Crystal record: HfZrO6 (Pm)

HfZrO6 was derived from HfS3 (P21/m) by replacing 50% of the Hf by Zr in an ordered pattern, then replacing S by O.

Method
The geometry is from r2SCAN+D3(BJ) (VASP, 520 eV cutoff) under symmetry constraints. Single-point runs followed with the hybrid HSE06+D3(BJ) (VASP) and the hybrid B3PW91 (VASP). Values from rev-vdW-DF2 (VASP) follow a separate relaxation.

Computing times, on virtual CPUs of a shared AMD EPYC server
Method | k-points | One run
r2SCAN+D3(BJ) (VASP) | 6×9×4 | 4.6 min on 1 CPU
rev-vdW-DF2 (VASP) | 6×9×4 | 2.4 min on 1 CPU
LAK (VASP) | 6×9×4 | 8.1 min on 1 CPU
B3PW91 (VASP) | 4×5×2 | 4.8 min on 12 CPUs
HSE06+D3(BJ) (VASP) | 4×5×2 | 6.2 min on 12 CPUs
HSE06+BSE (VASP) | 7×10×4 | 24 min on 16 CPUs
One run is the wall time to compute the 8-atom cell from scratch, at fixed geometry with those k-points, plus any analysis of its bands, orbitals and charges, which differs between methods. The time of a method with +BSE in its name includes its semilocal bands and screening, but not the run whose gap it borrows.

Optical values are for the mean permittivity over polarisations, from direct transitions, broadened by 0.1 eV or more, and lack excitons, local fields and phonons. They have a k-mesh of their own (10×14×6), which can leave them a few per cent off. For HSE06+D3(BJ) and B3PW91 they come from the transitions of r2SCAN+D3(BJ), all moved by the difference between the direct gaps, which can jump by a few tenths of an eV where that gap changes its k-point or its bands. The onset of absorption is not the band gap. In tests on known crystals, it was typically 23% too low in PBEsol and 8% too low in r2SCAN, but 9% too high with the hybrid HSE06. In tests on transparent crystals, the index at 589 nm was typically 11% too high in PBEsol and 6% too high in r2SCAN, and 3 or 4% off with the hybrid HSE06. In tests on known crystals, the index and extinction at 193 nm were typically 0.1 off, and at times 0.6. A method whose gap is too narrow can find absorption in a crystal that is really transparent at that wavelength. B3PW91 is Becke's global hybrid of three parameters, with PW91 correlation.

Properties
Property | r2SCAN+D3(BJ) | HSE06+D3(BJ) | rev-vdW-DF2 | B3PW91
Band gap (eV) | 3.92 | 5.45 | 3.14 | 5.71
Formation energy (eV/atom) | −2.718 | n/a | −2.651 | n/a
Volume per atom (Å³) | 11.33 | n/a | 11.56 | n/a
Onset of strong absorption (10 per μm), in eV | 6.05 | 7.53 | 5.44 | 7.76
Reflectance at 589 nm (%) | 12.2 | 10.5 | 13.8 | 10.2
Refractive index at 589 nm | 2.08 | 1.96 | 2.18 | 1.94
Extinction coefficient at 193 nm | 0.35 | 0.04 | 0.70 | 0.04

In r2SCAN+D3(BJ) the gap is indirect; the valence edge is mainly O p; the conduction edge is mainly O p. Excitons were added by the Bethe-Salpeter equation (HSE06+BSE, in VASP), on r2SCAN bands moved rigidly to the gap of HSE06+D3(BJ). In tests, such excitons' binding energies lay 10 to 90% above those of published calculations. The ions are held still. In a polar crystal their screening weakens the real binding, at times severalfold if it is well under 1 eV. The equation's k-mesh and limited bands can put its refractive index 5% off, or 10% near the absorption edge. HSE06's gap is often 1 to 3 eV too narrow in a wide-gap crystal, and about 1 eV in a thin film, which puts the excitons too low by as much, and an index up to 15% too high. In HSE06+BSE, the lowest direct exciton's binding energy is 2.42 eV and the mean refractive index at 589 nm is 2.01. The binding energy counts from the smallest direct gap, and that exciton is dark or weak.

Structure
The crystal is monoclinic (Pm). Its primitive cell in extended XYZ format, in Å:
8
Lattice="4.0135 0 0.0104 0 3.245 0 -0.9242 0 6.9569" pbc="T T T"
O -0.711 2.434 5.779
O 3.804 0.811 1.165
O 1.8 2.434 5.798
O 1.286 0.811 1.147
O 2.548 2.434 3.184
O 0.541 0.811 3.821
Zr 0.544 2.434 2.325
Hf 2.545 0.811 4.65

Hf has 8 O at 2.12 to 2.19 Å; Zr has 8 O at 2.14 to 2.21 Å.